Relaxed structures: GeSc2Se2Te2

Biaxial strain was applied to GeSc2Se2Te2 in the (001) plane. Positive strain is tensile. Indices refer to the conventional cell of the ordered crystal (I-4m2). The atoms and the rest of the lattice relaxed, so that the only stress is the imposed one.

GeSc2Se2Te2 (I-4m2), unstable to distortion according to a learned potential, relaxed in WC (GPAW):
{"group": "I-4m2", "cell": {"a": 5.699, "c": 10.824}, "sites": [["Ge", "2a", 0, 0, 0], ["Sc", "2b", 0, 0, 0.5], ["Sc", "2d", 0, 0.5, 0.75], ["Se", "4e", 0, 0, 0.2551], ["Te", "4f", 0, 0.5, 0.0143]]}

GeSc2Se2Te2 (I-4m2), -1.2% biaxial strain in the (001) plane, relaxed in r2SCAN (VASP):
{"group": "I-4m2", "cell": {"a": 5.708, "c": 11.03}, "sites": [["Ge", "2a", 0, 0, 0], ["Sc", "2b", 0, 0, 0.5], ["Sc", "2d", 0, 0.5, 0.75], ["Se", "4e", 0, 0, 0.2558], ["Te", "4f", 0, 0.5, 0.011]]}

GeSc2Se2Te2 (I-4m2), -1.2% biaxial strain in the (001) plane, relaxed in PBE (VASP):
{"group": "I-4m2", "cell": {"a": 5.729, "c": 11.051}, "sites": [["Ge", "2a", 0, 0, 0], ["Sc", "2b", 0, 0, 0.5], ["Sc", "2d", 0, 0.5, 0.75], ["Se", "4e", 0, 0, 0.2562], ["Te", "4f", 0, 0.5, 0.0118]]}

GeSc2Se2Te2 (I-4m2), -1.2% biaxial strain in the (001) plane, relaxed in WC (GPAW):
{"group": "I-4m2", "cell": {"a": 5.63, "c": 10.858}, "sites": [["Ge", "2a", 0, 0, 0], ["Sc", "2b", 0, 0, 0.5], ["Sc", "2d", 0, 0.5, 0.75], ["Se", "4e", 0, 0, 0.2549], ["Te", "4f", 0, 0.5, 0.0144]]}

GeSc2Se2Te2 (I-4m2), -1.2% biaxial strain in the (001) plane, relaxed in LDA (CP2K):
{"group": "I-4m2", "cell": {"a": 5.595, "c": 10.761}, "sites": [["Ge", "2a", 0, 0, 0], ["Sc", "2b", 0, 0, 0.5], ["Sc", "2d", 0, 0.5, 0.75], ["Se", "4e", 0, 0, 0.2552], ["Te", "4f", 0, 0.5, 0.0147]]}

GeSc2Se2Te2 (I-4m2), -2.4% biaxial strain in the (001) plane, relaxed in r2SCAN (VASP):
{"group": "I-4m2", "cell": {"a": 5.638, "c": 11.07}, "sites": [["Ge", "2a", 0, 0, 0], ["Sc", "2b", 0, 0, 0.5], ["Sc", "2d", 0, 0.5, 0.75], ["Se", "4e", 0, 0, 0.2556], ["Te", "4f", 0, 0.5, 0.011]]}

GeSc2Se2Te2 (I-4m2), -2.4% biaxial strain in the (001) plane, relaxed in PBE (VASP):
{"group": "I-4m2", "cell": {"a": 5.659, "c": 11.089}, "sites": [["Ge", "2a", 0, 0, 0], ["Sc", "2b", 0, 0, 0.5], ["Sc", "2d", 0, 0.5, 0.75], ["Se", "4e", 0, 0, 0.2559], ["Te", "4f", 0, 0.5, 0.012]]}

GeSc2Se2Te2 (I-4m2), -2.4% biaxial strain in the (001) plane, relaxed in WC (GPAW):
{"group": "I-4m2", "cell": {"a": 5.562, "c": 10.892}, "sites": [["Ge", "2a", 0, 0, 0], ["Sc", "2b", 0, 0, 0.5], ["Sc", "2d", 0, 0.5, 0.75], ["Se", "4e", 0, 0, 0.2547], ["Te", "4f", 0, 0.5, 0.0147]]}

GeSc2Se2Te2 (I-4m2), -2.4% biaxial strain in the (001) plane, relaxed in LDA (CP2K):
{"group": "I-4m2", "cell": {"a": 5.527, "c": 10.796}, "sites": [["Ge", "2a", 0, 0, 0], ["Sc", "2b", 0, 0, 0.5], ["Sc", "2d", 0, 0.5, 0.75], ["Se", "4e", 0, 0, 0.2551], ["Te", "4f", 0, 0.5, 0.0149]]}

GeSc2Se2Te2 (I-4m2), -3.6% biaxial strain in the (001) plane, relaxed in r2SCAN (VASP):
{"group": "I-4m2", "cell": {"a": 5.569, "c": 11.109}, "sites": [["Ge", "2a", 0, 0, 0], ["Sc", "2b", 0, 0, 0.5], ["Sc", "2d", 0, 0.5, 0.75], ["Se", "4e", 0, 0, 0.2555], ["Te", "4f", 0, 0.5, 0.0112]]}

GeSc2Se2Te2 (I-4m2), -3.6% biaxial strain in the (001) plane, relaxed in PBE (VASP):
{"group": "I-4m2", "cell": {"a": 5.59, "c": 11.127}, "sites": [["Ge", "2a", 0, 0, 0], ["Sc", "2b", 0, 0, 0.5], ["Sc", "2d", 0, 0.5, 0.75], ["Se", "4e", 0, 0, 0.2558], ["Te", "4f", 0, 0.5, 0.0123]]}

GeSc2Se2Te2 (I-4m2), -3.6% biaxial strain in the (001) plane, relaxed in WC (GPAW):
{"group": "I-4m2", "cell": {"a": 5.494, "c": 10.925}, "sites": [["Ge", "2a", 0, 0, 0], ["Sc", "2b", 0, 0, 0.5], ["Sc", "2d", 0, 0.5, 0.75], ["Se", "4e", 0, 0, 0.2545], ["Te", "4f", 0, 0.5, 0.0151]]}

GeSc2Se2Te2 (I-4m2), -3.6% biaxial strain in the (001) plane, relaxed in LDA (CP2K):
{"group": "I-4m2", "cell": {"a": 5.459, "c": 10.83}, "sites": [["Ge", "2a", 0, 0, 0], ["Sc", "2b", 0, 0, 0.5], ["Sc", "2d", 0, 0.5, 0.75], ["Se", "4e", 0, 0, 0.2549], ["Te", "4f", 0, 0.5, 0.0153]]}

GeSc2Se2Te2 (I-4m2), -3.6% biaxial strain in the (001) plane, other dimensions held, relaxed in r2SCAN (VASP):
{"group": "I-4m2", "cell": {"a": 5.569, "c": 10.989}, "sites": [["Ge", "2a", 0, 0, 0], ["Sc", "2b", 0, 0, 0.5], ["Sc", "2d", 0, 0.5, 0.75], ["Se", "4e", 0, 0, 0.2548], ["Te", "4f", 0, 0.5, 0.013]]}

GeSc2Se2Te2 (I-4m2), -3.6% biaxial strain in the (001) plane, other dimensions held, relaxed in PBE (VASP):
{"group": "I-4m2", "cell": {"a": 5.59, "c": 11.012}, "sites": [["Ge", "2a", 0, 0, 0], ["Sc", "2b", 0, 0, 0.5], ["Sc", "2d", 0, 0.5, 0.75], ["Se", "4e", 0, 0, 0.2551], ["Te", "4f", 0, 0.5, 0.014]]}

GeSc2Se2Te2 (I-4m2), -3.6% biaxial strain in the (001) plane, other dimensions held, relaxed in WC (GPAW):
{"group": "I-4m2", "cell": {"a": 5.494, "c": 10.824}, "sites": [["Ge", "2a", 0, 0, 0], ["Sc", "2b", 0, 0, 0.5], ["Sc", "2d", 0, 0.5, 0.75], ["Se", "4e", 0, 0, 0.254], ["Te", "4f", 0, 0.5, 0.0166]]}

GeSc2Se2Te2 (I-4m2), -3.6% biaxial strain in the (001) plane, other dimensions held, relaxed in LDA (CP2K):
{"group": "I-4m2", "cell": {"a": 5.459, "c": 10.725}, "sites": [["Ge", "2a", 0, 0, 0], ["Sc", "2b", 0, 0, 0.5], ["Sc", "2d", 0, 0.5, 0.75], ["Se", "4e", 0, 0, 0.2544], ["Te", "4f", 0, 0.5, 0.0168]]}
